Relaxed structures: FeRh2Pt9

In FeRh2Pt9, one Fe atom in 4 was replaced by Mn, Zn or Ru. All runs used one cell of 48 atoms, in which the atoms and the lattice relaxed.

FeRh2Pt9 (P4/mmm), spin-polarized, relaxed in r2SCAN:
{"group": "P4/mmm", "cell": {"a": 3.902, "c": 11.699}, "sites": [["Fe", "1a", 0, 0, 0], ["Pt", "1c", 0.5, 0.5, 0], ["Pt", "2e", 0, 0.5, 0.5], ["Pt", "2h", 0.5, 0.5, 0.3292], ["Pt", "4i", 0, 0.5, 0.1625], ["Rh", "2g", 0, 0, 0.3378]]}

FeRh2Pt9 (P4/mmm), spin-polarized, relaxed in PBEsol:
{"group": "P4/mmm", "cell": {"a": 3.878, "c": 11.608}, "sites": [["Fe", "1a", 0, 0, 0], ["Pt", "1c", 0.5, 0.5, 0], ["Pt", "2e", 0, 0.5, 0.5], ["Pt", "2h", 0.5, 0.5, 0.3297], ["Pt", "4i", 0, 0.5, 0.1625], ["Rh", "2g", 0, 0, 0.3364]]}

Mn substituting for Fe in FeRh2Pt9 (P4/mmm), 1 in 4, spin-polarized, relaxed in r2SCAN:
{"group": "I4/mmm", "cell": {"a": 7.804, "c": 23.434}, "sites": [["Fe", "2b", 0, 0, 0.5], ["Fe", "4c", 0, 0.5, 0], ["Mn", "2a", 0, 0, 0], ["Pt", "8h", 0.2489, 0.2489, 0.5], ["Pt", "16m", 0.2495, 0.2495, 0.3352], ["Pt", "16n", 0, 0.2497, 0.4186], ["Pt", "16n", 0, 0.2499, 0.2497], ["Pt", "16n", 0, 0.2516, 0.082], ["Rh", "4e", 0, 0, 0.1686], ["Rh", "4e", 0, 0, 0.3307], ["Rh", "8g", 0, 0.5, 0.1692]]}

Mn substituting for Fe in FeRh2Pt9 (P4/mmm), 1 in 4, spin-polarized, relaxed in PBEsol:
{"group": "I4/mmm", "cell": {"a": 7.757, "c": 23.24}, "sites": [["Fe", "2b", 0, 0, 0.5], ["Fe", "4c", 0, 0.5, 0], ["Mn", "2a", 0, 0, 0], ["Pt", "8h", 0.2488, 0.2488, 0.5], ["Pt", "16m", 0.2499, 0.2499, 0.3351], ["Pt", "16n", 0, 0.2499, 0.4186], ["Pt", "16n", 0, 0.2499, 0.2499], ["Pt", "16n", 0, 0.2508, 0.0815], ["Rh", "4e", 0, 0, 0.168], ["Rh", "4e", 0, 0, 0.3316], ["Rh", "8g", 0, 0.5, 0.1684]]}

Zn substituting for Fe in FeRh2Pt9 (P4/mmm), 1 in 4, spin-polarized, relaxed in r2SCAN:
{"group": "I4/mmm", "cell": {"a": 7.801, "c": 23.425}, "sites": [["Fe", "2b", 0, 0, 0.5], ["Fe", "4c", 0, 0.5, 0], ["Pt", "8h", 0.2489, 0.2489, 0.5], ["Pt", "16m", 0.2495, 0.2495, 0.3353], ["Pt", "16n", 0, 0.2499, 0.4186], ["Pt", "16n", 0, 0.2499, 0.2497], ["Pt", "16n", 0, 0.2511, 0.0818], ["Rh", "4e", 0, 0, 0.1684], ["Rh", "4e", 0, 0, 0.3311], ["Rh", "8g", 0, 0.5, 0.1689], ["Zn", "2a", 0, 0, 0]]}

Zn substituting for Fe in FeRh2Pt9 (P4/mmm), 1 in 4, spin-polarized, relaxed in PBEsol:
{"group": "I4/mmm", "cell": {"a": 7.754, "c": 23.246}, "sites": [["Fe", "2b", 0, 0, 0.5], ["Fe", "4c", 0, 0.5, 0], ["Pt", "8h", 0.2483, 0.2483, 0.5], ["Pt", "16m", 0.2497, 0.2497, 0.3351], ["Pt", "16n", 0, 0.25, 0.4185], ["Pt", "16n", 0, 0.25, 0.2498], ["Pt", "16n", 0, 0.2512, 0.0818], ["Rh", "4e", 0, 0, 0.168], ["Rh", "4e", 0, 0, 0.3314], ["Rh", "8g", 0, 0.5, 0.1685], ["Zn", "2a", 0, 0, 0]]}

Ru substituting for Fe in FeRh2Pt9 (P4/mmm), 1 in 4, spin-polarized, relaxed in r2SCAN:
{"group": "I4/mmm", "cell": {"a": 7.821, "c": 23.38}, "sites": [["Fe", "2b", 0, 0, 0.5], ["Fe", "4c", 0, 0.5, 0], ["Pt", "8h", 0.2495, 0.2495, 0.5], ["Pt", "16m", 0.2497, 0.2497, 0.3349], ["Pt", "16n", 0, 0.249, 0.4187], ["Pt", "16n", 0, 0.2502, 0.25], ["Pt", "16n", 0, 0.252, 0.0819], ["Rh", "4e", 0, 0, 0.1688], ["Rh", "4e", 0, 0, 0.3312], ["Rh", "8g", 0, 0.5, 0.1683], ["Ru", "2a", 0, 0, 0]]}

Ru substituting for Fe in FeRh2Pt9 (P4/mmm), 1 in 4, spin-polarized, relaxed in PBEsol (doubtful):
{"group": "I4/mmm", "cell": {"a": 7.755, "c": 23.247}, "sites": [["Fe", "2b", 0, 0, 0.5], ["Fe", "4c", 0, 0.5, 0], ["Pt", "8h", 0.2495, 0.2495, 0.5], ["Pt", "16m", 0.2499, 0.2499, 0.3347], ["Pt", "16n", 0, 0.249, 0.4185], ["Pt", "16n", 0, 0.2501, 0.2501], ["Pt", "16n", 0, 0.2515, 0.0818], ["Rh", "4e", 0, 0, 0.1684], ["Rh", "4e", 0, 0, 0.3318], ["Rh", "8g", 0, 0.5, 0.1676], ["Ru", "2a", 0, 0, 0]]}
